Relaxed structures: Rh2O3

Biaxial strain was applied to Rh2O3 in the (10-10) plane. Positive strain is tensile. The atoms and the rest of the lattice relaxed, so that the only stress is the imposed one.

Rh2O3 (R-3c), +0.5% biaxial strain in the (10-10) plane, relaxed in PBEsol (GPAW):
{"group": "C2/c", "cell": {"a": 8.851, "b": 5.164, "c": 5.509, "beta": 122.31}, "sites": [["O", "4e", 0, 0.0488, 0.25], ["O", "8f", 0.1499, 0.4008, 0.7496], ["Rh", "8f", 0.0992, 0.25, 0.0478]]}

Rh2O3 (R-3c), +1% biaxial strain in the (10-10) plane, relaxed in PBEsol (GPAW):
{"group": "C2/c", "cell": {"a": 8.803, "b": 5.19, "c": 5.517, "beta": 121.98}, "sites": [["O", "4e", 0, 0.0478, 0.25], ["O", "8f", 0.1498, 0.4016, 0.7491], ["Rh", "8f", 0.0988, 0.25, 0.0472]]}

Rh2O3 (R-3c), +1.5% biaxial strain in the (10-10) plane, relaxed in PBEsol (GPAW):
{"group": "C2/c", "cell": {"a": 8.755, "b": 5.216, "c": 5.525, "beta": 121.66}, "sites": [["O", "4e", 0, 0.0468, 0.25], ["O", "8f", 0.1497, 0.4023, 0.7487], ["Rh", "8f", 0.0985, 0.25, 0.0467]]}

Rh2O3 (R-3c), +1.5% biaxial strain in the (10-10) plane, other dimensions held, relaxed in PBEsol (GPAW):
{"group": "C2/c", "cell": {"a": 8.9, "b": 5.216, "c": 5.56, "beta": 122.25}, "sites": [["O", "4e", 0, 0.0478, 0.25], ["O", "8f", 0.1494, 0.4008, 0.7494], ["Rh", "8f", 0.0989, 0.25, 0.047]]}
